Relaxed structures: Sc2YAl3O9

Hydrostatic pressure was applied to Sc2YAl3O9. The atoms and the lattice relaxed at each pressure.

Sc2YAl3O9 (Cmmm), unstable to distortion according to a learned potential, relaxed in PBE (GPAW):
{"group": "Cmmm", "cell": {"a": 5.204, "b": 15.704, "c": 3.676}, "sites": [["Al", "2b", 0, 0.5, 0], ["Al", "4i", 0, 0.166, 0], ["O", "2c", 0, 0.5, 0.5], ["O", "4e", 0.25, 0.25, 0], ["O", "4j", 0, 0.18, 0.5], ["O", "8p", 0.246, 0.0841, 0], ["Sc", "4j", 0, 0.3193, 0.5], ["Y", "2d", 0, 0, 0.5]]}

Sc2YAl3O9 (Cmmm), at 2 GPa, relaxed in PBE (GPAW):
{"group": "Cmmm", "cell": {"a": 5.185, "b": 15.637, "c": 3.665}, "sites": [["Al", "2b", 0, 0.5, 0], ["Al", "4i", 0, 0.1662, 0], ["O", "2c", 0, 0.5, 0.5], ["O", "4e", 0.25, 0.25, 0], ["O", "4j", 0, 0.1794, 0.5], ["O", "8p", 0.2465, 0.0842, 0], ["Sc", "4j", 0, 0.3201, 0.5], ["Y", "2d", 0, 0, 0.5]]}

Sc2YAl3O9 (Cmmm), at 4 GPa, relaxed in PBE (GPAW):
{"group": "Cmmm", "cell": {"a": 5.168, "b": 15.575, "c": 3.654}, "sites": [["Al", "2b", 0, 0.5, 0], ["Al", "4i", 0, 0.1663, 0], ["O", "2c", 0, 0.5, 0.5], ["O", "4e", 0.25, 0.25, 0], ["O", "4j", 0, 0.1789, 0.5], ["O", "8p", 0.2469, 0.0842, 0], ["Sc", "4j", 0, 0.3209, 0.5], ["Y", "2d", 0, 0, 0.5]]}

Sc2YAl3O9 (Cmmm), at 6 GPa, relaxed in PBE (GPAW):
{"group": "Cmmm", "cell": {"a": 5.152, "b": 15.516, "c": 3.643}, "sites": [["Al", "2b", 0, 0.5, 0], ["Al", "4i", 0, 0.1664, 0], ["O", "2c", 0, 0.5, 0.5], ["O", "4e", 0.25, 0.25, 0], ["O", "4j", 0, 0.1784, 0.5], ["O", "8p", 0.2474, 0.0842, 0], ["Sc", "4j", 0, 0.3216, 0.5], ["Y", "2d", 0, 0, 0.5]]}
